Relaxed structures: CoIr2Ge4

In CoIr2Ge4, every Ge atom was replaced by Al or Si. Each began in the structure of CoIr2Ge4, and the atoms and the lattice relaxed within its symmetry.

CoIr2Al4 (C2/m), relaxed in PBEsol (VASP):
{"group": "C2/m", "cell": {"a": 12.832, "b": 2.842, "c": 6.305, "beta": 118.96}, "sites": [["Al", "4i", 0.0839, 0, 0.7367], ["Al", "4i", 0.134, 0.5, 0.3561], ["Co", "2a", 0, 0, 0], ["Ir", "4i", 0.2412, 0, 0.1836]]}

CoIr2Si4 (C2/m), spin-polarized, relaxed in PBEsol (VASP):
{"group": "C2/m", "cell": {"a": 11.989, "b": 2.864, "c": 6.126, "beta": 115.72}, "sites": [["Co", "2a", 0, 0, 0], ["Ir", "4i", 0.2427, 0.5, 0.694], ["Si", "4i", 0.0761, 0, 0.4243], ["Si", "4i", 0.1396, 0.5, 0.9518]]}

CoIr2Si4 (C2/m), held on the lattice of CoIr2Ge4, spin-polarized, relaxed in r2SCAN (VASP):
{"group": "C2/m", "cell": {"a": 12.408, "b": 3.007, "c": 6.29, "beta": 114.98}, "sites": [["Co", "2a", 0, 0, 0], ["Ir", "4i", 0.2416, 0.5, 0.6973], ["Si", "4i", 0.0825, 0, 0.4368], ["Si", "4i", 0.1426, 0.5, 0.9636]]}

CoIr2Si4 (C2/m), held on the lattice of CoIr2Ge4, spin-polarized, relaxed in PBEsol (VASP):
{"group": "C2/m", "cell": {"a": 12.4, "b": 2.966, "c": 6.276, "beta": 115.07}, "sites": [["Co", "2a", 0, 0, 0], ["Ir", "4i", 0.2422, 0.5, 0.6958], ["Si", "4i", 0.0814, 0, 0.432], ["Si", "4i", 0.1424, 0.5, 0.9605]]}
